Monoclinic RuRh2Co2Al5 from first principles

The starting structure is that of RhAl (Pm-3m), with 2/5 of the Rh replaced by Co and 1/5 of the Rh replaced by Ru in one ordered arrangement.

Structure relaxed by r2SCAN in our DFT code. Relaxed separately: PBEsol (our DFT code) and the machine-learned potential PET-OMat-S.

Computing times, on virtual CPUs of a shared AMD EPYC server
Method | k-points | One run
r2SCAN (our DFT code) | 8×8×7 | 2.7 min on 1 CPU
r2SCAN (VASP) | 8×8×7 | not given
PBEsol (our DFT code) | 8×8×7 | 1.7 min on 1 CPU
r2SCAN+rVV10 (our DFT code) | 8×8×7 | 2 min on 1 CPU
HSE06 (our DFT code) | 8×8×7 | 3.3 min on 8 CPUs
PET-OMat-S | n/a | under 1 s on 1 CPU
One run is the wall time to compute the 10-atom cell from scratch, at fixed geometry with those k-points, plus any analysis of its bands, orbitals and charges, which differs between methods.

The properties listed below are for a state with no moment on Co. The density of states is a broadened average over interpolated bands, and can be 20% or more from the value at the Fermi level itself.

Monoclinic, Cm (No. 8), with a = 12.397 Å, b = 4.128 Å, c = 5.063 Å, β = 105.7°
Al 2a (0.0014, 0, 0.996), 2a (0.8016, 0, 0.199), 2a (0.5962, 0, 0.404), 2a (0.4063, 0, 0.602), 2a (0.1951, 0, 0.800)
Co 2a (0.6002, 0, 0.899), 2a (0.0015, 0, 0.504)
Ru 2a (0.4014, 0, 0.101)
Rh 2a (0.7986, 0, 0.696), 2a (0.1977, 0, 0.299)

Formation energy (eV/atom): r2SCAN gives −0.848, PBEsol gives −0.826, PET-OMat-S gives −0.816
Volume per atom (Å³): r2SCAN gives 12.47, PBEsol gives 12.42, PET-OMat-S gives 12.78
Bulk modulus (GPa): PBEsol gives 207, PET-OMat-S gives 186
Density of states at E_F (states/eV per atom): r2SCAN gives 0.17, PBEsol gives 0.19
Shear modulus (GPa): PBEsol gives 125, PET-OMat-S gives 111
Debye temperature from elasticity (K): PBEsol gives 584, PET-OMat-S gives 551
Highest phonon at Γ (cm⁻¹): PBEsol gives 388, PET-OMat-S gives 373

It has no band gap in r2SCAN. It has none in HSE06 either.

At 0 K, PBEsol finds no imaginary vibration at the zone centre.